Relaxed structures: ZrNb2

Films of ZrNb2 with (010) faces were cut to different thicknesses. Each has the bulk's composition, and bare surfaces. Indices refer to the conventional cell of the ordered crystal (Fmmm). On the cubic axes of the simpler crystal in which Zr and Nb aren't told apart, (010) is of the type {110}. The in-plane lattice was held at the bulk's, and all atoms relaxed.

The (010) surface of ZrNb2 (Fmmm), 4.9 Å film, relaxed in PBE:
6
Lattice="7.2981 0 0 -0.7736 3.27 0 0 0 15.4648" pbc="T T F"
Zr 0 0 6.497
Nb 4.535 1.073 6.664
Nb 1.989 2.197 6.664
Nb 2.376 0.562 8.801
Nb 4.148 2.708 8.801
Zr -0.387 1.635 8.967

The (010) surface of ZrNb2 (Fmmm), 9.9 Å film, relaxed in PBE:
12
Lattice="7.2981 0 0 -0.7736 3.27 0 0 0 20.3945" pbc="T T F"
Zr 0 0 6.418
Nb 4.502 1.065 6.765
Nb 2.023 2.205 6.765
Zr -0.387 1.635 8.915
Nb 2.365 0.56 8.992
Nb 4.159 2.71 8.992
Nb 4.546 1.075 11.403
Nb 1.979 2.195 11.403
Zr 0 0 11.479
Nb 2.41 0.57 13.629
Nb 4.115 2.7 13.629
Zr -0.387 1.635 13.976

The (010) surface of ZrNb2 (Fmmm), 14.8 Å film, relaxed in PBE:
18
Lattice="7.2981 0 0 -0.7736 3.27 0 0 0 25.3242" pbc="T T F"
Zr 0 0 6.383
Nb 4.495 1.063 6.71
Nb 2.029 2.207 6.71
Zr -0.387 1.635 8.877
Nb 2.381 0.563 8.989
Nb 4.143 2.707 8.989
Zr 0 0 11.396
Nb 4.503 1.065 11.411
Nb 2.021 2.205 11.411
Nb 2.408 0.57 13.913
Zr -0.387 1.635 13.928
Nb 4.117 2.7 13.913
Nb 4.53 1.072 16.335
Nb 1.995 2.198 16.335
Zr 0 0 16.447
Nb 2.416 0.572 18.614
Nb 4.109 2.698 18.614
Zr -0.387 1.635 18.941

The (010) surface of ZrNb2 (Fmmm), 19.7 Å film, relaxed in PBE:
24
Lattice="7.2981 0 0 -0.7736 3.27 0 0 0 30.2538" pbc="T T F"
Zr 0 0 6.391
Nb 4.497 1.064 6.726
Nb 2.027 2.206 6.726
Zr -0.387 1.635 8.88
Nb 2.38 0.563 9
Nb 4.145 2.707 9
Zr 0 0 11.402
Nb 4.507 1.066 11.432
Nb 2.018 2.204 11.432
Nb 2.415 0.571 13.897
Zr -0.387 1.635 13.894
Nb 4.109 2.699 13.897
Zr 0 0 16.36
Nb 4.496 1.064 16.356
Nb 2.029 2.206 16.356
Nb 2.405 0.569 18.822
Nb 4.12 2.701 18.822
Zr -0.387 1.635 18.852
Nb 4.532 1.072 21.253
Nb 1.993 2.198 21.253
Zr 0 0 21.374
Nb 2.414 0.571 23.528
Nb 4.11 2.699 23.528
Zr -0.387 1.635 23.863
